Relaxed structures: ZrNb4VN6

One point defect at a time was put into ZrNb4VN6: N vacancy (site 1 of 2); Nb-on-Zr antisite. The perfect cell has 48 atoms. Its lattice was held, and the atoms relaxed.

ZrNb4VN6 (R3), relaxed in PBEsol:
{"group": "R3", "cell": {"a": 5.129, "c": 16.318}, "sites": [["N", "9b", 0.0045, 0.3437, 0.8333], ["N", "9b", 0.0051, 0.3445, 0], ["Nb", "3a", 0, 0, 0.5833], ["Nb", "9b", 0.0007, 0.6669, 0.75], ["V", "3a", 0, 0, 0.2499], ["Zr", "3a", 0, 0, 0.9167]]}

A neutral N vacancy (site 1 of 2) in ZrNb4VN6 (R3), 48-atom cell, relaxed in r2SCAN:
47
Lattice="-5.1539 2.9756 -5.5025 0 5.9512 5.5025 5.1539 2.9756 -5.5025" pbc="T T T"
Zr -0.013 5.947 -9.625
Nb 0.847 4.456 -6.865
Nb -1.712 5.95 -6.864
Nb 0.871 7.44 -6.879
N -3.406 2.987 -5.511
N 1.751 2.983 -5.503
N -0.898 4.492 -5.46
N 4.263 4.483 -5.509
N -3.44 5.905 -5.505
N 1.719 5.91 -5.502
N -0.822 7.457 -5.507
N 1.686 8.955 -5.506
N -0.865 10.371 -5.505
Zr 0.008 2.978 -4.116
V -2.642 4.466 -4.123
V 2.566 4.473 -4.124
Nb 0.032 5.982 -4.105
Zr -2.569 7.426 -4.124
Zr 2.589 7.451 -4.142
V 0.003 8.928 -4.122
N -3.444 5.904 -2.753
N -3.411 2.987 -2.743
N 1.776 2.984 -2.747
N 4.266 4.489 -2.746
N 1.733 5.923 -2.746
N -0.819 7.464 -2.747
N 1.687 8.952 -2.746
N -0.866 10.37 -2.736
Nb 0.854 1.493 -1.381
Nb -1.738 2.947 -1.39
Nb 0.894 4.465 -1.39
Nb -1.726 5.958 -1.402
Nb 3.442 5.952 -1.379
Nb -4.298 7.44 -1.381
Nb 0.853 7.43 -1.378
Nb -1.715 8.929 -1.365
Nb 3.436 8.918 -1.377
N -0.82 4.476 -0.048
N 1.688 5.978 0.005
N -0.861 7.399 0
Nb -0.009 2.98 1.362
V 0.001 5.952 1.366
Nb 2.576 7.439 1.378
Nb -2.576 7.456 1.378
N -0.818 4.48 2.746
N 1.689 5.977 2.754
N -0.866 7.384 2.753

A neutral N vacancy (site 1 of 2) in ZrNb4VN6 (R3), 48-atom cell, relaxed in PBEsol:
47
Lattice="-5.129 2.9612 -5.4394 0 5.9225 5.4394 5.129 2.9612 -5.4394" pbc="T T T"
Zr -0.014 5.918 -9.514
Nb 0.841 4.435 -6.783
Nb -1.701 5.922 -6.782
Nb 0.868 7.402 -6.8
N -3.39 2.977 -5.448
N 1.748 2.975 -5.436
N -0.904 4.471 -5.387
N 4.232 4.461 -5.442
N -3.421 5.868 -5.44
N 1.716 5.875 -5.437
N -0.811 7.43 -5.441
N 1.67 8.915 -5.441
N -0.857 10.314 -5.439
Zr 0.007 2.965 -4.065
V -2.635 4.442 -4.083
V 2.554 4.452 -4.076
Nb 0.033 5.951 -4.059
Zr -2.556 7.39 -4.077
Zr 2.577 7.415 -4.096
V 0.002 8.885 -4.074
N -3.39 2.978 -2.716
N 1.772 2.977 -2.717
N 4.238 4.468 -2.717
N -3.426 5.869 -2.724
N 1.727 5.888 -2.717
N -0.81 7.435 -2.717
N 1.67 8.911 -2.717
N -0.86 10.312 -2.705
Nb 0.847 1.488 -1.366
Nb -1.728 2.934 -1.376
Nb 0.893 4.442 -1.37
Nb -1.718 5.93 -1.388
Nb 3.425 5.925 -1.363
Nb -4.276 7.405 -1.367
Nb 0.851 7.394 -1.362
Nb 3.419 8.873 -1.361
Nb -1.707 8.883 -1.346
N -0.811 4.461 -0.051
N 1.675 5.952 0.009
N -0.853 7.356 0.003
Nb -0.01 2.965 1.345
V 0.001 5.923 1.347
Nb -2.564 7.42 1.363
Nb 2.565 7.403 1.364
N -0.809 4.466 2.71
N 1.673 5.949 2.72
N -0.858 7.34 2.718

A neutral Nb-on-Zr antisite in ZrNb4VN6 (R3), 48-atom cell, relaxed in r2SCAN:
{"group": "R3", "cell": {"a": 10.308, "c": 16.507}, "sites": [["N", "9b", 0.0016, 0.3301, 0.1668], ["N", "9b", 0.002, 0.8341, 0.1655], ["N", "9b", 0.002, 0.33, 0.9999], ["N", "9b", 0.0023, 0.834, 0.0011], ["N", "9b", 0.0035, 0.8375, 0.6664], ["N", "9b", 0.0035, 0.8376, 0.8334], ["N", "9b", 0.1689, 0.1637, 0.3333], ["N", "9b", 0.1691, 0.6715, 0.1669], ["Nb", "3a", 0, 0, 0.0833], ["Nb", "3a", 0, 0, 0.4169], ["Nb", "9b", 0.0002, 0.1668, 0.2502], ["Nb", "9b", 0.0005, 0.6668, 0.9166], ["Nb", "9b", 0.1663, 0.0001, 0.9164], ["Nb", "9b", 0.1668, 0.4997, 0.25], ["Nb", "9b", 0.1679, 0.8318, 0.75], ["V", "3a", 0, 0, 0.7498], ["V", "9b", 0.003, 0.5021, 0.7501], ["Zr", "9b", 0.1668, 0.8332, 0.4166]]}

A neutral Nb-on-Zr antisite in ZrNb4VN6 (R3), 48-atom cell, relaxed in PBEsol:
{"group": "R3", "cell": {"a": 10.258, "c": 16.318}, "sites": [["N", "9b", 0.0023, 0.3301, 0.1667], ["N", "9b", 0.0026, 0.8341, 0.1654], ["N", "9b", 0.0027, 0.33, 0], ["N", "9b", 0.0031, 0.8341, 0.0012], ["N", "9b", 0.0036, 0.8383, 0.6666], ["N", "9b", 0.0037, 0.8385, 0.8332], ["N", "9b", 0.1691, 0.6724, 0.1668], ["N", "9b", 0.1697, 0.6728, 0.0001], ["Nb", "3a", 0, 0, 0.0833], ["Nb", "3a", 0, 0, 0.4169], ["Nb", "9b", 0.0004, 0.1667, 0.2502], ["Nb", "9b", 0.0004, 0.6669, 0.9167], ["Nb", "9b", 0.1664, 0.0004, 0.9164], ["Nb", "9b", 0.1666, 0.4996, 0.25], ["Nb", "9b", 0.1679, 0.3359, 0.75], ["V", "3a", 0, 0, 0.7497], ["V", "9b", 0.0028, 0.5017, 0.7501], ["Zr", "9b", 0.1667, 0.8332, 0.4166]]}
